Rb2V2O5F2 (C2/c)

The starting structure is that of K2P2O5F2 (C2/c), with P replaced by V, and K replaced by Rb.

Method
VASP relaxed the atoms and the lattice in PBE+U, with PBE PAW potentials (O, F, V_pv, Rb_sv), a 520 eV cutoff, Gaussian smearing of 0.05 eV, U = 3.25 eV on V d and 3×3×3 k-points along the computed cell's own vectors. r2SCAN was run once at that geometry, with no U, from the same starting spins. The spins are collinear and spin–orbit coupling is left out, so no moment has an orbital part. An atom's moment is the part within a sphere round it, so the atoms' moments needn't add up to the cell's.

Computing times, on virtual CPUs of a shared Intel Xeon server
Method | k-points | Work | Runs | Total CPU time
PBE+U (VASP) | 3×3×3 | 1 cell of 22 atoms, relaxed | 4 | 2.9 h
r2SCAN (VASP) | 3×3×3 | 1 cell of 22 atoms, fixed geometry | 1 | 2.8 h
A total includes any relaxation, mostly from another method's geometry, and further runs for band edges, spin states, other properties or references, whose cells and meshes can differ.

The PBE+U formation energy is against the pure elements, each relaxed by the same method but with no U on V. It includes the fitted corrections of Wang et al. (2021) that the Materials Project uses: −0.687 eV for each O, −0.462 eV for each F and −1.700 eV for each V. In a test on known compounds, such values lay typically 0.05 eV per atom from measured enthalpies, and over 0.18 in one case of ten. It doesn't show whether the crystal is stable against other compounds.

Results
Property | Method and value
Net spin moment of the 22-atom cell | PBE+U gives 0.00 μB, r2SCAN gives 0.00 μB
Formation energy | PBE+U gives −2.600 eV/atom
Volume | PBE+U gives 20.11 Å³ per atom

In PBE+U the state given has no atom with a moment of 0.1 μB or more, and a gap at the computed k-points. Its spins started with sizes of 3 μB on V. The crystal was first relaxed from a start with parallel spins, and two other patterns of signs were then tried at that geometry. Both ended with much the same moments as the first. An order that wasn't tried may lie lower. The relaxation kept the symmetry of the atoms and their starting spins. Any distortions of under 0.02 Å were then averaged out.

Structure
The crystal is monoclinic (C2/c). Its 22-atom cell in JSON:
{"lattice_angstrom": [[7.0131, -4.0255, 0.0298], [7.0131, 4.0255, 0.0298], [-0.0642, 0.0, 7.8358]], "species": ["O", "O", "O", "O", "O", "O", "O", "O", "O", "O", "F", "F", "F", "F", "V", "V", "V", "V", "Rb", "Rb", "Rb", "Rb"], "fractional": [[0.2399, 0.6285, 0.4682], [0.7601, 0.3715, 0.5318], [0.8867, 0.1133, 0.25], [0.3715, 0.7601, 0.0318], [0.6285, 0.2399, 0.9682], [0.4673, 0.8801, 0.7489], [0.5327, 0.1199, 0.2511], [0.1199, 0.5327, 0.7511], [0.8801, 0.4673, 0.2489], [0.1133, 0.8867, 0.75], [0.8356, 0.8303, 0.5431], [0.1644, 0.1697, 0.4569], [0.8303, 0.8356, 0.0431], [0.1697, 0.1644, 0.9569], [0.0801, 0.7156, 0.6262], [0.7156, 0.0801, 0.1262], [0.9199, 0.2844, 0.3738], [0.2844, 0.9199, 0.8738], [0.4952, 0.2197, 0.6186], [0.5048, 0.7803, 0.3814], [0.2197, 0.4952, 0.1186], [0.7803, 0.5048, 0.8814]]}

Spin moments in μB, in the same order of atoms:
PBE+U: 0.00 0.00 0.00 0.00 0.00 0.00 0.00 0.00 0.00 0.00 0.00 0.00 0.00 0.00 0.00 0.00 0.00 0.00 0.00 0.00 0.00 0.00
r2SCAN: 0.00 0.00 0.00 0.00 0.00 0.00 0.00 0.00 0.00 0.00 0.00 0.00 0.00 0.00 0.00 0.00 0.00 0.00 0.00 0.00 0.00 0.00